Relaxed structures: ZrAu5Ag2

In ZrAu5Ag2, a fraction x of the Zr atoms was replaced by Hf. Every composition used one cell of 16 atoms with 2 of these sites, and the atoms and the lattice relaxed.

ZrAu5Ag2 (I4/mmm), relaxed in PBEsol (VASP):
{"group": "I4/mmm", "cell": {"a": 4.212, "c": 15.664}, "sites": [["Ag", "4e", 0, 0, 0.252], ["Au", "2b", 0, 0, 0.5], ["Au", "8g", 0, 0.5, 0.1252], ["Zr", "2a", 0, 0, 0]]}

HfAu5Ag2 (Fmmm), relaxed in PBEsol (VASP):
{"group": "Fmmm", "cell": {"a": 5.922, "b": 5.931, "c": 15.696}, "sites": [["Ag", "8i", 0, 0, 0.2521], ["Au", "4b", 0, 0, 0.5], ["Au", "16j", 0.25, 0.25, 0.1241], ["Hf", "4a", 0, 0, 0]]}
